Relaxed structures: CdHg2STe2

In CdHg2STe2, one Cd atom in 6 was replaced by Li, Mg or Zn. All runs used one cell of 36 atoms, in which the atoms and the lattice relaxed.

CdHg2STe2 (Cm), relaxed in r2SCAN:
{"group": "Cm", "cell": {"a": 7.736, "b": 13.451, "c": 7.345, "beta": 90.01}, "sites": [["Cd", "2a", 0.1408, 0.5, 0.0418], ["Cd", "2a", 0.3593, 0, 0.542], ["Hg", "4b", 0.1805, 0.1575, 0.9994], ["Hg", "4b", 0.3194, 0.3425, 0.4993], ["S", "2a", 0.1561, 0.5, 0.389], ["S", "2a", 0.3439, 0, 0.8892], ["Te", "4b", 0.1705, 0.161, 0.387], ["Te", "4b", 0.3295, 0.339, 0.8869]]}

CdHg2STe2 (Cm), relaxed in PBEsol:
{"group": "Cm", "cell": {"a": 7.682, "b": 13.285, "c": 7.283, "beta": 90.01}, "sites": [["Cd", "2a", 0.141, 0.5, 0.4585], ["Cd", "2a", 0.3589, 0, 0.9586], ["Hg", "4b", 0.1809, 0.157, 0.5002], ["Hg", "4b", 0.3191, 0.343, 0.0001], ["S", "2a", 0.1553, 0.5, 0.1112], ["S", "2a", 0.3447, 0, 0.6113], ["Te", "4b", 0.1693, 0.1609, 0.1132], ["Te", "4b", 0.3307, 0.3391, 0.6131]]}

Li substituting for Cd in CdHg2STe2 (Cm), 1 in 6, relaxed in r2SCAN:
36
Lattice="0 -7.7189 -7.3366 -6.6633 3.8595 -7.3366 6.6633 3.8595 -7.3366" pbc="T T T"
Te -2.14 -1.284 -19.167
Te 2.14 -1.284 -19.167
S 0 2.665 -19.14
S 0 -2.639 -15.496
Te -4.523 -2.541 -15.519
Te 4.523 -2.541 -15.519
Te -2.153 1.318 -15.514
Te 2.153 1.318 -15.514
S 0 5.078 -15.49
Hg -2.115 -1.377 -14.614
Hg 2.115 -1.377 -14.614
Cd 0 2.786 -14.368
S 0 -4.998 -11.843
Te -2.011 -1.385 -11.809
Te 2.011 -1.385 -11.809
Te -4.499 2.574 -11.829
S 0 2.649 -11.825
Te 4.499 2.574 -11.829
Hg -2.103 1.304 -11.062
Hg 2.103 1.304 -11.062
Hg -4.498 -2.397 -11.029
Hg 4.498 -2.397 -11.029
Cd 0 4.934 -10.692
Li 0 -2.954 -10.571
S 0 -2.672 -8.171
Te -2.145 1.298 -8.195
Te 2.145 1.298 -8.195
Hg -2.047 -1.416 -7.332
Hg 2.047 -1.416 -7.332
Hg -4.544 2.471 -7.329
Hg 4.544 2.471 -7.329
Cd 0 -4.912 -7.012
Cd 0 2.775 -7.038
Hg -2.053 1.453 -3.706
Hg 2.053 1.453 -3.706
Cd 0 -2.745 -3.369

Li substituting for Cd in CdHg2STe2 (Cm), 1 in 6, relaxed in PBEsol:
36
Lattice="0 -7.6539 -7.2675 -6.5889 3.8224 -7.2627 6.5889 3.8224 -7.2627" pbc="T T T"
Te -2.119 -1.272 -18.982
Te 2.119 -1.272 -18.982
S 0 2.635 -18.944
Te -4.475 -2.525 -15.366
Te 4.475 -2.525 -15.366
Te -2.13 1.292 -15.362
Te 2.13 1.292 -15.362
S 0 -2.629 -15.349
S 0 5.023 -15.336
Hg -2.082 -1.379 -14.473
Hg 2.082 -1.379 -14.473
Cd 0 2.747 -14.232
S 0 -4.953 -11.736
Te -1.968 -1.378 -11.69
Te 1.968 -1.378 -11.69
Te -4.446 2.552 -11.707
S 0 2.627 -11.71
Te 4.446 2.552 -11.707
Hg -2.069 1.293 -10.953
Hg 2.069 1.293 -10.953
Hg -4.445 -2.376 -10.923
Hg 4.445 -2.376 -10.923
Cd 0 4.896 -10.594
Li 0 -2.944 -10.452
S 0 -2.649 -8.079
Te -2.123 1.277 -8.117
Te 2.123 1.277 -8.117
Hg -2.029 -1.406 -7.252
Hg 2.029 -1.406 -7.252
Hg -4.501 2.445 -7.26
Hg 4.501 2.445 -7.26
Cd 0 2.736 -6.978
Cd 0 -4.872 -6.94
Hg -2.027 1.441 -3.664
Hg 2.027 1.441 -3.664
Cd 0 -2.718 -3.342

Mg substituting for Cd in CdHg2STe2 (Cm), 1 in 6, relaxed in r2SCAN:
36
Lattice="0 -7.7196 -7.3283 -6.7173 3.8677 -7.3367 6.7173 3.8677 -7.3367" pbc="T T T"
Te -2.158 -1.301 -19.16
Te 2.158 -1.301 -19.16
S 0 2.675 -19.16
S 0 -2.641 -15.473
Te -4.55 -2.539 -15.487
Te 4.55 -2.539 -15.487
Te -2.159 1.325 -15.502
Te 2.159 1.325 -15.502
S 0 5.079 -15.491
Hg -2.117 -1.38 -14.647
Hg 2.117 -1.38 -14.647
Cd 0 2.789 -14.362
S 0 -5.009 -11.779
Te -2.12 -1.332 -11.804
Te 2.12 -1.332 -11.804
Te -4.557 2.56 -11.848
Te 4.557 2.56 -11.848
S 0 2.662 -11.817
Hg -4.59 -2.445 -11.017
Hg 4.59 -2.445 -11.017
Hg -2.123 1.395 -11.017
Hg 2.123 1.395 -11.017
Mg 0 -2.824 -10.664
Cd 0 4.951 -10.689
S 0 -2.661 -8.208
Te -2.153 1.33 -8.166
Te 2.153 1.33 -8.166
Hg -2.113 -1.389 -7.363
Hg 2.113 -1.389 -7.363
Hg -4.599 2.462 -7.336
Hg 4.599 2.462 -7.336
Cd 0 -4.935 -7.036
Cd 0 2.795 -7.004
Hg -2.119 1.404 -3.665
Hg 2.119 1.404 -3.665
Cd 0 -2.767 -3.365

Mg substituting for Cd in CdHg2STe2 (Cm), 1 in 6, relaxed in PBEsol:
36
Lattice="0 -7.672 -7.2737 -6.6349 3.8411 -7.2791 6.6349 3.8411 -7.2791" pbc="T T T"
Te -2.128 -1.285 -19.017
Te 2.128 -1.285 -19.017
S 0 2.659 -19.006
S 0 -2.635 -15.361
Te -4.498 -2.533 -15.373
Te 4.498 -2.533 -15.373
Te -2.131 1.304 -15.384
Te 2.131 1.304 -15.384
S 0 5.037 -15.373
Hg -2.084 -1.379 -14.538
Hg 2.084 -1.379 -14.538
Cd 0 2.766 -14.255
Te -4.5 2.551 -11.751
Te 4.5 2.551 -11.751
S 0 -4.992 -11.708
Te -2.093 -1.315 -11.72
Te 2.093 -1.315 -11.72
S 0 2.65 -11.73
Hg -4.537 -2.428 -10.927
Hg 4.537 -2.428 -10.927
Hg -2.088 1.386 -10.928
Hg 2.088 1.386 -10.928
Mg 0 -2.819 -10.57
Cd 0 4.92 -10.612
S 0 -2.651 -8.116
Te -2.128 1.308 -8.106
Te 2.128 1.308 -8.106
Hg -2.085 -1.384 -7.294
Hg 2.085 -1.384 -7.294
Hg -4.549 2.446 -7.279
Hg 4.549 2.446 -7.279
Cd 0 -4.913 -6.974
Cd 0 2.77 -6.966
Hg -2.089 1.4 -3.637
Hg 2.089 1.4 -3.637
Cd 0 -2.746 -3.342

Zn substituting for Cd in CdHg2STe2 (Cm), 1 in 6, relaxed in r2SCAN:
36
Lattice="0 -7.6904 -7.2991 -6.7051 3.8576 -7.3122 6.7051 3.8576 -7.3122" pbc="T T T"
Te -2.148 -1.3 -19.094
Te 2.148 -1.3 -19.094
S 0 2.675 -19.125
S 0 5.063 -15.453
S 0 -2.621 -15.405
Te -4.526 -2.527 -15.415
Te 4.526 -2.527 -15.415
Te -2.156 1.322 -15.445
Te 2.156 1.322 -15.445
Hg -2.101 -1.366 -14.548
Hg 2.101 -1.366 -14.548
Cd 0 2.784 -14.311
Te -4.547 2.561 -11.827
S 0 2.645 -11.774
Te 4.547 2.561 -11.827
S 0 -4.899 -11.669
Te -2.06 -1.372 -11.707
Te 2.06 -1.372 -11.707
Hg -4.584 -2.439 -10.986
Hg 4.584 -2.439 -10.986
Hg -2.124 1.377 -10.98
Hg 2.124 1.377 -10.98
Zn 0 -2.775 -10.659
Cd 0 4.925 -10.643
S 0 -2.647 -8.302
Te -2.132 1.341 -8.126
Te 2.132 1.341 -8.126
Hg -2.091 -1.389 -7.376
Hg 2.091 -1.389 -7.376
Hg -4.59 2.441 -7.318
Hg 4.59 2.441 -7.318
Cd 0 -4.897 -7.061
Cd 0 2.816 -6.928
Hg -2.11 1.423 -3.635
Hg 2.11 1.423 -3.635
Cd 0 -2.752 -3.373

Zn substituting for Cd in CdHg2STe2 (Cm), 1 in 6, relaxed in PBEsol:
36
Lattice="0 -7.6428 -7.2418 -6.6224 3.8298 -7.2507 6.6224 3.8298 -7.2507" pbc="T T T"
S 0 2.658 -18.967
Te -2.12 -1.286 -18.939
Te 2.12 -1.286 -18.939
S 0 -2.618 -15.285
Te -4.473 -2.522 -15.295
Te 4.473 -2.522 -15.295
Te -2.128 1.297 -15.317
Te 2.128 1.297 -15.317
S 0 5.019 -15.326
Hg -2.069 -1.369 -14.429
Hg 2.069 -1.369 -14.429
Cd 0 2.758 -14.196
Te -4.491 2.548 -11.727
Te 4.491 2.548 -11.727
S 0 2.632 -11.679
S 0 -4.87 -11.582
Te -2.033 -1.357 -11.613
Te 2.033 -1.357 -11.613
Hg -4.535 -2.423 -10.89
Hg 4.535 -2.423 -10.89
Hg -2.089 1.368 -10.883
Hg 2.089 1.368 -10.883
Zn 0 -2.76 -10.571
Cd 0 4.893 -10.56
S 0 -2.636 -8.226
Te -2.107 1.318 -8.059
Te 2.107 1.318 -8.059
Hg -2.059 -1.387 -7.305
Hg 2.059 -1.387 -7.305
Hg -4.542 2.427 -7.255
Hg 4.542 2.427 -7.255
Cd 0 -4.869 -7.003
Cd 0 2.787 -6.877
Hg -2.076 1.413 -3.611
Hg 2.076 1.413 -3.611
Cd 0 -2.734 -3.348
